Relaxed structures: Mg2PbS3

Films of Mg2PbS3 with (11-20) faces were cut to different thicknesses. Each has the bulk's composition, and bare surfaces. Indices refer to the conventional cell of the ordered crystal (P-3m1). The in-plane lattice was held at the bulk's, and all atoms relaxed.

Mg2PbS3 (P-3m1), relaxed in HSE06 (our DFT code):
{"group": "P-3m1", "cell": {"a": 3.831, "c": 9.632}, "sites": [["Mg", "2d", "1/3", "2/3", 0.3473], ["Pb", "1a", 0, 0, 0], ["S", "1b", 0, 0, 0.5], ["S", "2d", "1/3", "2/3", 0.7998]]}

The (11-20) surface of Mg2PbS3 (P-3m1), 3.8 Å film, relaxed in HSE06 (our DFT code):
12
Lattice="9.6322 0 0 0 6.6361 0 0 0 14.9044" pbc="T T F"
Pb 0 3.318 6.424
S 1.692 0.581 6.527
S 4.816 3.318 6.453
S 7.941 6.055 6.527
Mg 6.383 1.34 7.188
Mg 3.249 5.296 7.188
Mg 3.249 1.978 7.716
Mg 6.383 4.658 7.716
S 7.941 2.737 8.378
S 1.692 3.899 8.378
Pb 0 0 8.481
S 4.816 0 8.451

The (11-20) surface of Mg2PbS3 (P-3m1), 3.8 Å film, relaxed in PBEsol (VASP):
12
Lattice="9.5805 0 0 0 6.5968 0 0 0 14.9044" pbc="T T F"
Pb 0 3.298 6.434
S 4.79 3.298 6.444
S 1.671 0.612 6.505
S 7.909 5.985 6.505
Mg 6.353 1.319 7.168
Mg 3.227 5.278 7.168
Mg 3.227 1.979 7.736
Mg 6.353 4.617 7.736
S 7.909 2.686 8.399
S 1.671 3.911 8.399
Pb 0 0 8.47
S 4.79 0 8.46

The (11-20) surface of Mg2PbS3 (P-3m1), 3.8 Å film, relaxed in r2SCAN (our DFT code):
12
Lattice="9.6693 0 0 0 6.6391 0 0 0 14.9044" pbc="T T F"
Pb 0 3.32 6.427
S 1.704 0.575 6.522
S 4.835 3.32 6.458
S 7.965 6.064 6.522
Mg 6.407 1.346 7.186
Mg 3.262 5.293 7.186
Mg 3.262 1.974 7.718
Mg 6.407 4.665 7.718
S 4.835 0 8.446
S 7.965 2.745 8.382
S 1.704 3.895 8.382
Pb 0 0 8.478

The (11-20) surface of Mg2PbS3 (P-3m1), 5.7 Å film, relaxed in HSE06 (our DFT code):
18
Lattice="9.6322 0 0 0 6.6361 0 0 0 16.8088" pbc="T T F"
Pb 0 3.318 6.333
S 1.978 0.84 6.436
S 7.654 5.796 6.436
S 4.816 3.318 6.635
Mg 6.271 1.221 6.782
Mg 3.361 5.415 6.782
Pb 0 0 8.404
S 4.816 0 8.404
Mg 3.266 2.053 8.404
S 7.976 2.479 8.404
S 1.656 4.157 8.404
Mg 6.366 4.583 8.404
Mg 6.271 1.221 10.026
Mg 3.361 5.415 10.026
S 4.816 3.318 10.174
S 1.978 0.84 10.373
S 7.654 5.796 10.373
Pb 0 3.318 10.476

The (11-20) surface of Mg2PbS3 (P-3m1), 5.7 Å film, relaxed in PBEsol (VASP):
18
Lattice="9.5805 0 0 0 6.5968 0 0 0 16.8088" pbc="T T F"
Pb 0 3.298 6.334
S 1.946 0.879 6.448
S 7.634 5.718 6.448
S 4.79 3.298 6.633
Mg 6.261 1.208 6.783
Mg 3.319 5.389 6.783
Pb 0 0 8.404
S 4.79 0 8.404
Mg 3.25 2.062 8.404
S 7.928 2.44 8.404
S 1.652 4.156 8.404
Mg 6.33 4.535 8.404
Mg 6.261 1.208 10.026
Mg 3.319 5.389 10.026
S 4.79 3.298 10.175
S 1.946 0.879 10.361
S 7.634 5.718 10.361
Pb 0 3.298 10.475

The (11-20) surface of Mg2PbS3 (P-3m1), 5.7 Å film, relaxed in r2SCAN (our DFT code):
18
Lattice="9.6693 0 0 0 6.6391 0 0 0 16.8088" pbc="T T F"
Pb 0 3.32 6.326
S 1.985 0.839 6.435
S 7.685 5.8 6.435
S 4.835 3.32 6.631
Mg 6.299 1.226 6.779
Mg 3.371 5.414 6.779
Pb 0 0 8.404
S 4.835 0 8.404
Mg 3.279 2.053 8.404
S 8 2.481 8.404
S 1.67 4.158 8.404
Mg 6.391 4.586 8.404
Mg 6.299 1.226 10.03
Mg 3.371 5.414 10.03
S 4.835 3.32 10.178
S 1.985 0.839 10.373
S 7.685 5.8 10.373
Pb 0 3.32 10.483

The (11-20) surface of Mg2PbS3 (P-3m1), 7.6 Å film, relaxed in HSE06 (our DFT code):
24
Lattice="9.6322 0 0 0 6.6361 0 0 0 18.7132" pbc="T T F"
Pb 0 3.318 6.157
S 1.923 0.775 6.281
S 7.709 5.861 6.281
S 4.816 3.318 6.378
Mg 6.298 1.223 6.909
Mg 3.334 5.413 6.909
Mg 3.29 2.102 7.847
Mg 6.342 4.534 7.847
Pb 0 0 8.075
S 7.952 2.534 8.101
S 1.681 4.102 8.101
S 4.816 0 8.472
S 4.816 3.318 10.241
S 1.681 0.784 10.612
Pb 0 3.318 10.639
S 7.952 5.852 10.612
Mg 6.342 1.216 10.866
Mg 3.29 5.42 10.866
Mg 3.334 2.095 11.804
Mg 6.298 4.541 11.804
S 4.816 0 12.335
S 7.709 2.543 12.432
S 1.923 4.093 12.432
Pb 0 0 12.556

The (11-20) surface of Mg2PbS3 (P-3m1), 7.6 Å film, relaxed in PBEsol (VASP):
24
Lattice="9.5805 0 0 0 6.5968 0 0 0 18.7132" pbc="T T F"
S 1.944 0.834 6.344
Pb 0 3.298 6.289
S 7.636 5.763 6.344
S 4.79 3.298 6.464
Mg 6.247 1.201 6.932
Mg 3.333 5.395 6.932
Mg 3.273 2.114 8.01
Mg 6.308 4.483 8.01
Pb 0 0 8.097
S 7.89 2.454 8.221
S 1.691 4.143 8.221
S 4.79 0 8.554
S 4.79 3.298 10.159
S 1.691 0.845 10.492
S 7.89 5.752 10.492
Pb 0 3.298 10.616
Mg 6.308 1.184 10.703
Mg 3.273 5.413 10.703
Mg 3.333 2.097 11.781
Mg 6.247 4.5 11.781
S 4.79 0 12.249
Pb 0 0 12.424
S 7.636 2.465 12.369
S 1.944 4.132 12.369

The (11-20) surface of Mg2PbS3 (P-3m1), 7.6 Å film, relaxed in r2SCAN (our DFT code):
24
Lattice="9.6693 0 0 0 6.6391 0 0 0 18.7132" pbc="T T F"
Pb 0 3.32 6.177
S 1.94 0.779 6.289
S 7.729 5.86 6.289
S 4.835 3.32 6.395
Mg 6.319 1.225 6.906
Mg 3.35 5.414 6.906
Mg 3.305 2.102 7.871
Mg 6.364 4.538 7.871
Pb 0 0 8.079
S 7.972 2.531 8.121
S 1.697 4.108 8.121
S 4.835 0 8.476
S 4.835 3.32 10.237
S 1.697 0.789 10.592
Pb 0 3.32 10.635
S 7.972 5.85 10.592
Mg 6.364 1.218 10.842
Mg 3.305 5.421 10.842
Mg 3.35 2.094 11.807
Mg 6.319 4.545 11.807
S 4.835 0 12.319
S 7.729 2.541 12.424
S 1.94 4.098 12.424
Pb 0 0 12.536

The (11-20) surface of Mg2PbS3 (P-3m1), 9.5 Å film, relaxed in HSE06 (our DFT code):
30
Lattice="9.6322 0 0 0 6.6361 0 0 0 20.6176" pbc="T T F"
Pb 0 3.318 6.257
S 1.958 0.868 6.373
S 7.674 5.768 6.373
S 4.816 3.318 6.614
Mg 6.269 1.201 6.823
Mg 3.364 5.435 6.823
Pb 0 0 8.15
S 7.908 2.406 8.201
S 1.724 4.23 8.201
Mg 3.265 2.108 8.253
Mg 6.367 4.528 8.253
S 4.816 0 8.444
S 1.99 1.054 10.309
Mg 6.23 1.108 10.309
Pb 0 3.318 10.309
S 4.816 3.318 10.309
Mg 3.402 5.528 10.309
S 7.642 5.582 10.309
S 4.816 0 12.174
Mg 3.265 2.108 12.364
S 7.908 2.406 12.417
S 1.724 4.23 12.417
Mg 6.367 4.528 12.364
Pb 0 0 12.467
Mg 6.269 1.201 13.795
Mg 3.364 5.435 13.795
S 4.816 3.318 14.004
S 1.958 0.868 14.244
S 7.674 5.768 14.244
Pb 0 3.318 14.36

The (11-20) surface of Mg2PbS3 (P-3m1), 9.5 Å film, relaxed in PBEsol (VASP):
30
Lattice="9.5805 0 0 0 6.5968 0 0 0 20.6176" pbc="T T F"
Pb 0 3.298 6.329
S 1.939 0.903 6.402
S 7.641 5.694 6.402
S 4.79 3.298 6.622
Mg 6.231 1.173 6.832
Mg 3.35 5.423 6.832
Pb 0 0 8.193
Mg 3.26 2.105 8.283
S 7.839 2.364 8.262
S 1.741 4.233 8.262
Mg 6.32 4.492 8.283
S 4.79 0 8.476
S 1.953 1.059 10.309
Mg 6.26 1.132 10.309
Pb 0 3.298 10.309
S 4.79 3.298 10.309
Mg 3.321 5.465 10.309
S 7.627 5.538 10.309
S 4.79 0 12.141
Mg 3.26 2.105 12.335
Mg 6.32 4.492 12.335
Pb 0 0 12.425
S 7.839 2.364 12.355
S 1.741 4.233 12.355
Mg 6.231 1.173 13.786
Mg 3.35 5.423 13.786
S 4.79 3.298 13.996
S 1.939 0.903 14.216
S 7.641 5.694 14.216
Pb 0 3.298 14.289

The (11-20) surface of Mg2PbS3 (P-3m1), 9.5 Å film, relaxed in r2SCAN (our DFT code):
30
Lattice="9.6693 0 0 0 6.6391 0 0 0 20.6176" pbc="T T F"
Pb 0 3.32 6.266
S 1.967 0.87 6.374
S 7.702 5.77 6.374
S 4.835 3.32 6.609
Mg 6.291 1.202 6.817
Mg 3.379 5.437 6.817
Pb 0 0 8.157
S 7.926 2.404 8.212
S 1.743 4.235 8.212
Mg 3.281 2.108 8.255
Mg 6.388 4.531 8.255
S 4.835 0 8.443
S 1.997 1.054 10.309
Mg 6.265 1.115 10.309
Pb 0 3.32 10.309
S 4.835 3.32 10.309
Mg 3.404 5.524 10.309
S 7.672 5.585 10.309
S 4.835 0 12.175
Mg 3.281 2.108 12.363
S 7.926 2.404 12.406
S 1.743 4.235 12.406
Mg 6.388 4.531 12.363
Pb 0 0 12.461
Mg 6.291 1.202 13.8
Mg 3.379 5.437 13.8
S 4.835 3.32 14.008
S 1.967 0.87 14.243
S 7.702 5.77 14.243
Pb 0 3.32 14.351
